Relaxed structures: WMo3N4

One point defect at a time was put into WMo3N4: N vacancy (next to 6 Mo); Mo vacancy (site 2 of 2); N interstitial. The perfect cell has 32 atoms. Its lattice was held, and the atoms relaxed.

WMo3N4 (P-6m2), relaxed in r2SCAN (VASP):
{"group": "P-6m2", "cell": {"a": 2.851, "c": 11.459}, "sites": [["Mo", "1a", 0, 0, 0], ["Mo", "2g", 0, 0, 0.2476], ["N", "2h", "1/3", "2/3", 0.1202], ["N", "2i", "2/3", "1/3", 0.3824], ["W", "1b", 0, 0, 0.5]]}

A neutral N vacancy (next to 6 Mo) in WMo3N4 (P-6m2), 32-atom cell, relaxed in r2SCAN (VASP):
{"group": "P3m1", "cell": {"a": 5.702, "c": 11.459}, "sites": [["Mo", "1b", "1/3", "2/3", 0.0002], ["Mo", "1b", "1/3", "2/3", 0.2467], ["Mo", "1b", "1/3", "2/3", 0.7515], ["Mo", "3d", 0.3262, 0.1631, 0.2466], ["Mo", "3d", 0.3337, 0.1669, 0.0022], ["Mo", "3d", 0.3347, 0.1673, 0.7532], ["N", "1a", 0, 0, 0.8852], ["N", "1c", "2/3", "1/3", 0.3807], ["N", "1c", "2/3", "1/3", 0.618], ["N", "3d", 0.0033, 0.5017, 0.879], ["N", "3d", 0.1658, 0.3315, 0.3809], ["N", "3d", 0.1667, 0.3335, 0.617], ["N", "3d", 0.5009, 0.0018, 0.1209], ["W", "1b", "1/3", "2/3", 0.4986], ["W", "3d", 0.3337, 0.1668, 0.4996]]}

A neutral N vacancy (next to 6 Mo) in WMo3N4 (P-6m2), 32-atom cell, relaxed in LDA (VASP):
{"group": "P3m1", "cell": {"a": 5.65, "c": 11.289}, "sites": [["Mo", "1b", "1/3", "2/3", 0.2468], ["Mo", "1b", "1/3", "2/3", 0.7508], ["Mo", "1b", "1/3", "2/3", 0], ["Mo", "3d", 0.3336, 0.1668, 0.2484], ["Mo", "3d", 0.3338, 0.1669, 0.0016], ["Mo", "3d", 0.334, 0.167, 0.7526], ["N", "1a", 0, 0, 0.8841], ["N", "1c", "2/3", "1/3", 0.379], ["N", "1c", "2/3", "1/3", 0.6204], ["N", "3d", 0.0025, 0.5012, 0.8782], ["N", "3d", 0.1658, 0.3315, 0.3785], ["N", "3d", 0.1667, 0.3334, 0.6195], ["N", "3d", 0.5008, 0.0017, 0.1212], ["W", "1b", "1/3", "2/3", 0.4987], ["W", "3d", 0.3333, 0.1667, 0.4998]]}

A neutral Mo vacancy (site 2 of 2) in WMo3N4 (P-6m2), 32-atom cell, relaxed in r2SCAN (VASP):
{"group": "P3m1", "cell": {"a": 5.702, "c": 11.459}, "sites": [["Mo", "1a", 0, 0, 0.009], ["Mo", "1a", 0, 0, 0.7533], ["Mo", "3d", 0.0009, 0.5005, 0.7522], ["Mo", "3d", 0.0039, 0.5019, 0.2471], ["Mo", "3d", 0.0054, 0.5027, 0.002], ["N", "1b", "1/3", "2/3", 0.3805], ["N", "1b", "1/3", "2/3", 0.6155], ["N", "1c", "2/3", "1/3", 0.1245], ["N", "1c", "2/3", "1/3", 0.8815], ["N", "3d", 0.1663, 0.3326, 0.8811], ["N", "3d", 0.1676, 0.3352, 0.1216], ["N", "3d", 0.3325, 0.1662, 0.6153], ["N", "3d", 0.3366, 0.1683, 0.3812], ["W", "1a", 0, 0, 0.4924], ["W", "3d", 0.5019, 0.0039, 0.4979]]}

A neutral Mo vacancy (site 2 of 2) in WMo3N4 (P-6m2), 32-atom cell, relaxed in LDA (VASP):
{"group": "P3m1", "cell": {"a": 5.65, "c": 11.289}, "sites": [["Mo", "1a", 0, 0, 0.0086], ["Mo", "1a", 0, 0, 0.7527], ["Mo", "3d", 0.0014, 0.5007, 0.2477], ["Mo", "3d", 0.0051, 0.5025, 0.0017], ["Mo", "3d", 0.5001, 0.0001, 0.7519], ["N", "1b", "1/3", "2/3", 0.3788], ["N", "1b", "1/3", "2/3", 0.618], ["N", "1c", "2/3", "1/3", 0.124], ["N", "1c", "2/3", "1/3", 0.8803], ["N", "3d", 0.1662, 0.3324, 0.88], ["N", "3d", 0.1678, 0.3357, 0.122], ["N", "3d", 0.3324, 0.1662, 0.6177], ["N", "3d", 0.3365, 0.1682, 0.3797], ["W", "1a", 0, 0, 0.4925], ["W", "3d", 0.5019, 0.0037, 0.4983]]}

A neutral N interstitial in WMo3N4 (P-6m2), 32-atom cell, relaxed in r2SCAN (VASP):
{"group": "P3m1", "cell": {"a": 5.702, "c": 11.459}, "sites": [["Mo", "1a", 0, 0, 0.0008], ["Mo", "1a", 0, 0, 0.2464], ["Mo", "1a", 0, 0, 0.7505], ["Mo", "3d", 0.0071, 0.5035, 0.7518], ["Mo", "3d", 0.0108, 0.5054, 0.9903], ["Mo", "3d", 0.0332, 0.5166, 0.2609], ["N", "1b", "1/3", "2/3", 0.3922], ["N", "1b", "1/3", "2/3", 0.6184], ["N", "1c", "2/3", "1/3", 0.0773], ["N", "1c", "2/3", "1/3", 0.1916], ["N", "1c", "2/3", "1/3", 0.8661], ["N", "3d", 0.1636, 0.3271, 0.8767], ["N", "3d", 0.1673, 0.3346, 0.1217], ["N", "3d", 0.3324, 0.1662, 0.3862], ["N", "3d", 0.3332, 0.1666, 0.6212], ["W", "1a", 0, 0, 0.5028], ["W", "3d", 0.5015, 0.003, 0.5049]]}

A neutral N interstitial in WMo3N4 (P-6m2), 32-atom cell, relaxed in LDA (VASP):
{"group": "P3m1", "cell": {"a": 5.65, "c": 11.289}, "sites": [["Mo", "1a", 0, 0, 0.0007], ["Mo", "1a", 0, 0, 0.2472], ["Mo", "1a", 0, 0, 0.7504], ["Mo", "3d", 0.0042, 0.5021, 0.7514], ["Mo", "3d", 0.0113, 0.5056, 0.9906], ["Mo", "3d", 0.0316, 0.5158, 0.2611], ["N", "1b", "1/3", "2/3", 0.3915], ["N", "1b", "1/3", "2/3", 0.6203], ["N", "1c", "2/3", "1/3", 0.0771], ["N", "1c", "2/3", "1/3", 0.1916], ["N", "1c", "2/3", "1/3", 0.8673], ["N", "3d", 0.1635, 0.327, 0.8757], ["N", "3d", 0.1674, 0.3347, 0.1223], ["N", "3d", 0.3322, 0.1661, 0.3842], ["N", "3d", 0.3329, 0.1665, 0.6226], ["W", "1a", 0, 0, 0.5027], ["W", "3d", 0.5014, 0.0029, 0.5049]]}
